Orthorhombic BaSrNi4 from first principles

This crystal was built from BaSrCu4 (Immm) by replacing Cu by Ni.

r2SCAN: meta-GGA DFT, gave the structure
HISS: hybrid DFT, relaxed for itself
PBEsol: plane-wave DFT, relaxed for itself
PET-OMat-S: machine-learned potential, relaxed for itself

Computing times, on virtual CPUs of a shared Intel Xeon server
Method | k-points | One run
r2SCAN | 10×10×10 | 3.4 min on 1 CPU
PBEsol | 10×10×10 | 2.3 min on 1 CPU
r2SCAN+rVV10 | 10×10×10 | 2.2 min on 1 CPU
HISS | 8×8×8 | 84 s on 8 CPUs
PET-OMat-S | n/a | under 1 s on 1 CPU
One run is the wall time to compute the 6-atom cell from scratch, at fixed geometry with those k-points, plus any analysis of its bands, orbitals and charges, which differs between methods.

The properties listed below are for a state with no moment on Ni. HISS tends to make a metal's bands too wide and its moments too large, so a GGA is often nearer to measurement. HISS is a doubly range-separated hybrid on PBE, with exact exchange only at middle range. The density of states is a broadened average over interpolated bands, and can be 20% or more from the value at the Fermi level itself. A review of the runs doubts the density of states from PBEsol, r2SCAN and r2SCAN+rVV10, as the average over energy may be far from the value at the Fermi level itself, and can even change the other way.

Property | Method and value
Formation energy (eV/atom) | r2SCAN gives 0.107, PBEsol gives 0.086, PET-OMat-S gives 0.067
Volume per atom (Å³) | r2SCAN gives 20.68, HISS gives 20.55, PBEsol gives 20.02, PET-OMat-S gives 21.18
Bulk modulus (GPa) | PBEsol gives 69, PET-OMat-S gives 57
Density of states at E_F (states/eV per atom) | r2SCAN gives 1.18, HISS gives 0.30, PBEsol gives 1.28
Shear modulus (GPa) | PBEsol gives 33, PET-OMat-S gives 30
Debye temperature from elasticity (K) | PBEsol gives 277, PET-OMat-S gives 269
Highest phonon at Γ (cm⁻¹) | r2SCAN gives 265, PBEsol gives 282, PET-OMat-S gives 253

It has no band gap in r2SCAN, and the states at the Fermi level are mainly Ni d. It has none in HISS either.

At 0 K, r2SCAN finds no imaginary vibration at the zone centre. In r2SCAN it is unstable against its elements.

The crystal is orthorhombic, Immm (No. 71), with a = 3.973 Å, b = 6.889 Å, c = 9.068 Å. Its sites are Ni 8l (0, 1/3, 0.246); Sr 2c (0, 0, 1/2); Ba 2a (0, 0, 0).